Relaxed structures: Al5PAs3Sb

In Al5PAs3Sb, one As atom in 12 (site 3 of 3) was replaced by C or Se. All runs used one cell of 40 atoms, in which the atoms and the lattice relaxed.

C substituting for As (site 3 of 3) in Al5PAs3Sb (R3m), 1 in 12, spin-polarized, relaxed in PBE (VASP):
{"group": "R3m", "cell": {"a": 8.044, "c": 50.005}, "sites": [["Al", "3a", 0, 0, 0.0116], ["Al", "3a", 0, 0, 0.1951], ["Al", "3a", 0, 0, 0.3993], ["Al", "3a", 0, 0, 0.6044], ["Al", "3a", 0, 0, 0.7955], ["Al", "9b", 0.0019, 0.501, 0.7988], ["Al", "9b", 0.0028, 0.5014, 0.0035], ["Al", "9b", 0.0065, 0.5033, 0.6062], ["Al", "9b", 0.1679, 0.3359, 0.5265], ["Al", "9b", 0.1929, 0.3859, 0.7311], ["As", "3a", 0, 0, 0.4496], ["As", "3a", 0, 0, 0.653], ["As", "9b", 0.011, 0.5055, 0.6549], ["As", "9b", 0.1698, 0.3396, 0.7811], ["As", "9b", 0.17, 0.34, 0.3856], ["C", "3a", 0, 0, 0.0516], ["P", "3a", 0, 0, 0.8443], ["P", "9b", 0.0015, 0.5008, 0.847], ["Sb", "3a", 0, 0, 0.2498], ["Sb", "9b", 0.1678, 0.3357, 0.5806]]}

Se substituting for As (site 3 of 3) in Al5PAs3Sb (R3m), 1 in 12, relaxed in PBE (VASP):
{"group": "R3m", "cell": {"a": 8.208, "c": 49.95}, "sites": [["Al", "3a", 0, 0, 0.2003], ["Al", "3a", 0, 0, 0.3975], ["Al", "3a", 0, 0, 0.5985], ["Al", "3a", 0, 0, 0.8054], ["Al", "3a", 0, 0, 0.9997], ["Al", "9b", 0.0003, 0.5001, 0.8057], ["Al", "9b", 0.0011, 0.5006, 0.2], ["Al", "9b", 0.0018, 0.5009, 0.9985], ["Al", "9b", 0.1671, 0.3342, 0.7305], ["Al", "9b", 0.1731, 0.3461, 0.9318], ["As", "3a", 0, 0, 0.3478], ["As", "3a", 0, 0, 0.5493], ["As", "9b", 0.0008, 0.5004, 0.3473], ["As", "9b", 0.0016, 0.5008, 0.5494], ["As", "9b", 0.1681, 0.3362, 0.2821], ["P", "3a", 0, 0, 0.1526], ["P", "9b", 0.1669, 0.3338, 0.4857], ["Sb", "3a", 0, 0, 0.7515], ["Sb", "9b", 0.0004, 0.5002, 0.7519], ["Se", "3a", 0, 0, 0.9483]]}
